Trigonal Na2TeO3 from first principles

The starting structure is that of Cs2TeO3 (P321), with Cs replaced by Na.

Method
Quantum ESPRESSO relaxed the cell in PBEsol, with PseudoDojo 0.4.1 norm-conserving PBEsol pseudopotentials, cutoffs of 80 Ry for the orbitals and 320 Ry for the density, and Gaussian smearing of 0.02 eV. That geometry also served for the hybrid HSE06@PBE (GPAW). A copy was also relaxed with the machine-learned potential MACE-MPA-0+D3(BJ).

Computing times, on virtual CPUs of a shared server
Method | k-points | One run
PBEsol (Quantum ESPRESSO) | 5×5×4 | 2.5 min on 4 CPUs
r2SCAN (VASP) | 5×5×4 | not given
HSE06@PBE (GPAW) | 3×3×2 | not given
MACE-MPA-0+D3(BJ) | n/a | under 1 s on 1 CPU
One run is the wall time to compute the 12-atom cell from scratch, at fixed geometry with those k-points, plus any analysis of its bands, orbitals and charges, which differs between methods.

A machine-learned potential finds that this structure, once disturbed, distorts and gains at least 9 meV per atom. Spin-orbit coupling is left out of the properties listed below, though the crystal holds Te.

Structure
data_Na2TeO3
_symmetry_space_group_name_H-M 'P321'
_symmetry_Int_Tables_number 150
_cell_length_a 5.744
_cell_length_b 5.744
_cell_length_c 6.457
_cell_angle_alpha 90
_cell_angle_beta 90
_cell_angle_gamma 120
loop_
_atom_site_label
_atom_site_fract_x
_atom_site_fract_y
_atom_site_fract_z
O1 0.3556 0.2861 0.264
Na1 0 0 0
Na2 0.3333 0.6667 0.3878
Na3 0 0 0.5
Te1 0.6667 0.3333 0.1279

Stability
At 0 K, MACE-MPA-0+D3(BJ) finds it unstable, with imaginary vibration at the zone centre (down to 26i cm⁻¹).

Properties
Band gap (eV): PBEsol gives 2.96, HSE06@PBE gives 4.22
Formation energy (eV/atom): PBEsol gives −1.409, MACE-MPA-0+D3(BJ) gives −1.657
Volume per atom (Å³): PBEsol gives 15.37, MACE-MPA-0+D3(BJ) gives 14.98
Harmonic-mean electron mass (m_e): PBEsol gives 1.090

In PBEsol the gap is indirect; the valence edge is mainly O p; the conduction edge is mainly Te p and O p. Local-orbital PBE in the program CP2K has no result, as its relaxation didn't settle in 14 steps.